InGaAsBi (Pmm2)

This crystal was built from InGaAsSb (Pmm2; itself made from InGaAs2 by substitution) by replacing Sb by Bi.

Method
Structure relaxed by PBE in the program VASP. Relaxed separately: the machine-learned potential PET-OMAD-S.

Computing times, on virtual CPUs of a shared server
Method | k-points | One run
PBE (VASP) | 9×8×6 | not given
MS2 (GPAW) | 9×8×6 | 5.3 min on 2 CPUs
PET-OMAD-S | n/a | under 1 s on 1 CPU
One run is the wall time to compute the 4-atom cell from scratch, at fixed geometry with those k-points, plus any analysis of its bands, orbitals and charges, which differs between methods.

The density of states is a broadened average over interpolated bands, and can be 20% or more from the value at the Fermi level itself. The orbitals' densities at the program's own Fermi level add up to more than the PBE density of states. Two such values in three are over 10% too low, and some by half.

Structure
The crystal is orthorhombic (Pmm2). Its primitive cell in POSCAR format:
InGaAsBi
1.0
4.4046 0 0
0 4.4773 0
0 0 6.3823
Ga As In Bi
1 1 1 1
Direct
0.5 0.5 0.022
0 0.5 0.2347
0 0 0.4737
0.5 0 0.7696

Stability
At 0 K, PBE finds no imaginary vibration at the zone centre.

Properties
Property | Method and value
Formation energy (eV/atom) | PBE gives −0.080, PET-OMAD-S gives −0.045
Volume per atom (Å³) | PBE gives 31.47, PET-OMAD-S gives 29.79
Bulk modulus (GPa) | PBE gives 41, PET-OMAD-S gives 45
Density of states at E_F (states/eV per atom) | PBE gives 0.10
Shear modulus (GPa) | PBE gives 19, PET-OMAD-S gives 18
Highest phonon at Γ (cm⁻¹) | PBE gives 199, PET-OMAD-S gives 209

It has no band gap in PBE.